Relaxed structures: Pt3Pd2Ga

Films of Pt3Pd2Ga with (010) faces were cut to different thicknesses. Each has the bulk's composition, and bare surfaces. Indices refer to the conventional cell of the ordered crystal (C2/m). On the hexagonal axes of the simpler crystal in which Ga and Pd aren't told apart, (010) is of the type {11-20}. The in-plane lattice was held at the bulk's, and all atoms relaxed.

Pt3Pd2Ga (C2/m), relaxed in PBEsol:
{"group": "C2/m", "cell": {"a": 4.82, "b": 8.359, "c": 8.901, "beta": 100.34}, "sites": [["Ga", "4h", 0, 0.167, 0.5], ["Pd", "2a", 0, 0, 0], ["Pd", "2d", 0, 0.5, 0.5], ["Pd", "4g", 0, 0.3338, 0], ["Pt", "4i", 0.2408, 0, 0.7412], ["Pt", "8j", 0.249, 0.1703, 0.259]]}

The (010) surface of Pt3Pd2Ga (C2/m), 4.2 Å film, relaxed in r2SCAN:
12
Lattice="8.9129 -0.0193 0 -0.8762 4.7811 0 0 0 15.8463" pbc="T T F"
Ga 4.018 2.381 6.463
Pd 0 0 6.579
Pt 6.329 1.278 6.577
Pt 1.707 3.484 6.577
Pd 4.456 -0.01 7.923
Pt 2.103 1.172 7.923
Pd -0.438 2.391 7.923
Pt 5.934 3.59 7.923
Pd 0 0 9.267
Pt 6.329 1.278 9.269
Pt 1.707 3.484 9.269
Ga 4.018 2.381 9.384

The (010) surface of Pt3Pd2Ga (C2/m), 4.2 Å film, relaxed in PBEsol:
12
Lattice="8.9015 -0.0005 0 -0.8651 4.7417 0 0 0 15.8463" pbc="T T F"
Ga 4.018 2.371 6.489
Pd 0 0 6.593
Pt 6.361 1.252 6.598
Pt 1.676 3.49 6.598
Pd 4.451 0 7.923
Pt 2.09 1.179 7.923
Pd -0.433 2.371 7.923
Pt 5.946 3.562 7.923
Pt 6.361 1.252 9.248
Pt 1.676 3.49 9.248
Pd 0 0 9.253
Ga 4.018 2.371 9.357

The (010) surface of Pt3Pd2Ga (C2/m), 8.4 Å film, relaxed in r2SCAN:
24
Lattice="8.9129 -0.0193 0 -0.8762 4.7811 0 0 0 20.0253" pbc="T T F"
Ga 4.018 2.381 6.398
Pd 0 0 6.581
Pt 6.385 1.291 6.583
Pt 1.652 3.471 6.583
Pd 4.456 -0.01 7.763
Pt 2.104 1.194 7.834
Pt 5.933 3.568 7.834
Pd -0.438 2.391 7.883
Ga 4.018 2.381 9.245
Pd 0 0 9.338
Pt 6.318 1.154 9.366
Pt 1.719 3.608 9.366
Pt 2.157 1.217 10.659
Pd -0.438 2.391 10.687
Pt 5.88 3.545 10.659
Ga 4.456 -0.01 10.78
Pd 0 0 12.142
Pt 6.371 1.177 12.192
Pt 1.666 3.585 12.192
Pd 4.018 2.381 12.263
Pt 2.09 1.08 13.443
Pd -0.438 2.391 13.445
Pt 5.947 3.682 13.443
Ga 4.456 -0.01 13.628

The (010) surface of Pt3Pd2Ga (C2/m), 8.4 Å film, relaxed in PBEsol:
24
Lattice="8.9015 -0.0005 0 -0.8651 4.7417 0 0 0 20.0253" pbc="T T F"
Ga 4.018 2.371 6.43
Pd 0 0 6.607
Pt 6.39 1.263 6.63
Pt 1.646 3.478 6.63
Pd 4.451 0 7.836
Pt 2.085 1.188 7.854
Pd -0.433 2.371 7.897
Pt 5.951 3.553 7.854
Pd 0 0 9.339
Ga 4.018 2.371 9.258
Pt 6.346 1.17 9.374
Pt 1.691 3.572 9.374
Pt 2.123 1.201 10.652
Pd -0.433 2.371 10.686
Pt 5.913 3.54 10.652
Ga 4.451 0 10.767
Pd 0 0 12.128
Pt 6.384 1.182 12.172
Pd 4.018 2.371 12.19
Pt 1.653 3.559 12.172
Pt 2.079 1.108 13.396
Pd -0.433 2.371 13.418
Pt 5.957 3.634 13.396
Ga 4.451 0 13.595

The (010) surface of Pt3Pd2Ga (C2/m), 12.5 Å film, relaxed in r2SCAN:
36
Lattice="8.9129 -0.0193 0 -0.8762 4.7811 0 0 0 24.2044" pbc="T T F"
Ga 4.018 2.381 6.405
Pd 0 0 6.555
Pt 6.386 1.268 6.597
Pt 1.65 3.494 6.597
Pd 4.456 -0.01 7.798
Pt 2.103 1.194 7.807
Pt 5.934 3.568 7.807
Pd -0.438 2.391 7.872
Ga 4.018 2.381 9.237
Pd 0 0 9.311
Pt 6.343 1.184 9.357
Pt 1.693 3.577 9.357
Ga 4.456 -0.01 10.686
Pt 2.115 1.194 10.651
Pd -0.438 2.391 10.704
Pt 5.922 3.567 10.651
Pd 0 0 12.102
Pt 6.378 1.121 12.102
Pd 4.018 2.381 12.102
Pt 1.658 3.641 12.102
Ga 4.456 -0.01 13.519
Pd -0.438 2.391 13.5
Pt 2.115 1.194 13.554
Pt 5.922 3.567 13.554
Pt 6.343 1.184 14.847
Pt 1.693 3.577 14.847
Pd 0 0 14.893
Ga 4.018 2.381 14.967
Pd -0.438 2.391 16.332
Pd 4.456 -0.01 16.406
Pt 2.103 1.194 16.397
Pt 5.934 3.568 16.397
Pd 0 0 17.649
Pt 6.386 1.268 17.607
Pt 1.65 3.494 17.607
Ga 4.018 2.381 17.799

The (010) surface of Pt3Pd2Ga (C2/m), 12.5 Å film, relaxed in PBEsol:
36
Lattice="8.9015 -0.0005 0 -0.8651 4.7417 0 0 0 24.2044" pbc="T T F"
Ga 4.018 2.371 6.46
Pd 0 0 6.617
Pt 6.396 1.248 6.659
Pt 1.64 3.494 6.659
Pd 4.451 0 7.868
Pt 2.089 1.193 7.856
Pd -0.433 2.371 7.908
Pt 5.948 3.549 7.856
Pd 0 0 9.341
Ga 4.018 2.371 9.268
Pt 6.365 1.187 9.381
Pt 1.672 3.554 9.381
Ga 4.451 0 10.697
Pt 2.097 1.191 10.675
Pd -0.433 2.371 10.717
Pt 5.94 3.55 10.675
Pd 0 0 12.102
Pt 6.386 1.137 12.102
Pd 4.018 2.371 12.102
Pt 1.65 3.604 12.102
Ga 4.451 0 13.507
Pt 2.097 1.191 13.53
Pd -0.433 2.371 13.488
Pt 5.94 3.55 13.53
Pt 6.365 1.187 14.823
Pt 1.672 3.554 14.823
Pd 0 0 14.863
Ga 4.018 2.371 14.936
Pd 4.451 0 16.336
Pt 2.089 1.193 16.349
Pd -0.433 2.371 16.296
Pt 5.948 3.549 16.349
Pt 6.396 1.248 17.546
Pt 1.64 3.494 17.546
Pd 0 0 17.587
Ga 4.018 2.371 17.744
